Computed properties of La2ScAl3O9 (P-3m1)

This crystal was built from La2YAl3O9 (P-3m1; itself made from LaAlO3 by substitution) by replacing Y by Sc.

We optimised the atoms and lattice with plane-wave r2SCAN in our DFT code, keeping the symmetry. For comparison we relaxed it with PBE (our DFT code) and the machine-learned potential MACE-MPA-0.

Computing times, on virtual CPUs of a shared Intel Xeon (Granite Rapids) server
Method | k-points | One run
r2SCAN (our DFT code) | 5×5×4 | 56 s on 1 CPU
r2SCAN (VASP) | 5×5×4 | not given
PBE (our DFT code) | 5×5×4 | 29 s on 1 CPU
r2SCAN+rVV10 (VASP) | 5×5×4 | not given
MACE-MPA-0 | n/a | under 1 s on 1 CPU
One run is the wall time to compute the 15-atom cell from scratch, at fixed geometry with those k-points, plus any analysis of its bands, orbitals and charges, which differs between methods.

A machine-learned potential finds that this structure, once disturbed, distorts and gains at least 72 meV per atom.

Property | Method and value
Band gap (eV) | r2SCAN gives 2.46, PBE gives 2.06
Formation energy (eV/atom) | r2SCAN gives −3.447, PBE gives −3.107, MACE-MPA-0 gives −3.297
Volume per atom (Å³) | r2SCAN gives 10.40, PBE gives 10.64, MACE-MPA-0 gives 10.64
Harmonic-mean electron mass (m_e) | r2SCAN gives 0.908, PBE gives 0.883
Harmonic-mean hole mass (m_e) | r2SCAN gives 0.81, PBE gives 0.80
Highest TO phonon at Γ (cm⁻¹) | PBE gives 799, MACE-MPA-0 gives 791

In r2SCAN the gap is indirect; the valence edge is mainly O p; the conduction edge is mainly Sc d.

At 0 K, PBE finds it unstable, with imaginary vibration at the zone centre (down to 256i cm⁻¹).

{"space_group": "P-3m1 (No. 164)", "abc_angstrom": [5.285, 5.285, 6.449], "angles": [90, 90, 120], "sites": [["O", "6i", 0.3271, 0.1635, 0.1742], ["O", "3f", 0, 0.5, 0.5], ["Al", "1a", 0, 0, 0], ["Al", "2d", 0.6667, 0.3333, 0.3344], ["Sc", "1b", 0, 0, 0.5], ["La", "2d", 0.3333, 0.6667, 0.1746]]}

Al has 6 O at 1.86 to 1.87 Å.